Relaxed structures: RuO2

Superlattices of RuO2 and WO2 were built with (001) interfaces. Each has n planes of Ru and then n of W, and n was varied. Each stands free: its atoms and lattice relaxed, so the two kinds of layer share one in-plane lattice. The two pure crystals are given unstrained, in the same structure.

RuO2 (P42/mnm), relaxed in SCAN+rVV10 (VASP):
{"group": "P4_2/mnm", "cell": {"a": 4.462, "c": 3.113}, "sites": [["O", "4f", 0.1945, 0.8055, 0.5], ["Ru", "2a", 0, 0, 0]]}

RuO2 (P42/mnm), relaxed in SCAN (VASP):
{"group": "P4_2/mnm", "cell": {"a": 4.471, "c": 3.111}, "sites": [["O", "4f", 0.1947, 0.8053, 0.5], ["Ru", "2a", 0, 0, 0]]}

RuO2 (P42/mnm), relaxed in WC (SIESTA):
{"group": "P4_2/mnm", "cell": {"a": 4.478, "c": 3.107}, "sites": [["O", "4f", 0.1936, 0.8064, 0.5], ["Ru", "2a", 0, 0, 0]]}

RuWO4 (Cmmm), 1 + 1 superlattice, relaxed in r2SCAN (VASP):
{"group": "Cmmm", "cell": {"a": 6.755, "b": 6.848, "c": 2.836}, "sites": [["O", "4g", 0.2158, 0.5, 0], ["O", "4j", 0, 0.2049, 0.5], ["Ru", "2c", 0, 0.5, 0.5], ["W", "2a", 0, 0, 0]]}

RuWO4 (Cmmm), 1 + 1 superlattice, relaxed in PBEsol (VASP):
{"group": "Cmmm", "cell": {"a": 6.758, "b": 6.834, "c": 2.794}, "sites": [["O", "4g", 0.2149, 0.5, 0], ["O", "4j", 0, 0.2086, 0.5], ["Ru", "2c", 0, 0.5, 0.5], ["W", "2a", 0, 0, 0]]}

RuWO4 (Cmmm), 1 + 1 superlattice, relaxed in SCAN+rVV10 (VASP):
{"group": "Cmmm", "cell": {"a": 6.732, "b": 6.824, "c": 2.825}, "sites": [["O", "4g", 0.2162, 0.5, 0], ["O", "4j", 0, 0.2051, 0.5], ["Ru", "2c", 0, 0.5, 0.5], ["W", "2a", 0, 0, 0]]}

RuWO4 (Cmmm), 1 + 1 superlattice, relaxed in SCAN (VASP):
{"group": "Cmmm", "cell": {"a": 6.743, "b": 6.842, "c": 2.815}, "sites": [["O", "4g", 0.2166, 0.5, 0], ["O", "4j", 0, 0.205, 0.5], ["Ru", "2c", 0, 0.5, 0.5], ["W", "2a", 0, 0, 0]]}

RuWO4 (Cmmm), 1 + 1 superlattice, relaxed in WC (SIESTA):
{"group": "Cmmm", "cell": {"a": 6.759, "b": 6.827, "c": 2.811}, "sites": [["O", "4g", 0.215, 0.5, 0], ["O", "4j", 0, 0.2076, 0.5], ["Ru", "2c", 0, 0.5, 0.5], ["W", "2a", 0, 0, 0]]}

RuWO4 (P-421m), 2 + 2 superlattice, relaxed in r2SCAN (VASP):
{"group": "P-42_1m", "cell": {"a": 4.769, "c": 5.75}, "sites": [["O", "4e", 0.2052, 0.7052, 0.8879], ["O", "4e", 0.2112, 0.7112, 0.3633], ["Ru", "2c", 0, 0.5, 0.6149], ["W", "2c", 0, 0.5, 0.1487]]}

RuWO4 (P-421m), 2 + 2 superlattice, relaxed in PBEsol (VASP):
{"group": "P-42_1m", "cell": {"a": 4.763, "c": 5.681}, "sites": [["O", "4e", 0.204, 0.704, 0.885], ["O", "4e", 0.214, 0.714, 0.3653], ["Ru", "2c", 0, 0.5, 0.6125], ["W", "2c", 0, 0.5, 0.1481]]}

RuWO4 (P-421m), 2 + 2 superlattice, relaxed in SCAN (VASP):
{"group": "P-42_1m", "cell": {"a": 4.758, "c": 5.721}, "sites": [["O", "4e", 0.2056, 0.7056, 0.888], ["O", "4e", 0.211, 0.711, 0.3632], ["Ru", "2c", 0, 0.5, 0.6151], ["W", "2c", 0, 0.5, 0.1495]]}

WO2 (P42/mnm), relaxed in SCAN+rVV10 (VASP):
{"group": "P4_2/mnm", "cell": {"a": 4.966, "c": 2.666}, "sites": [["O", "4f", 0.2207, 0.7793, 0.5], ["W", "2a", 0, 0, 0]]}
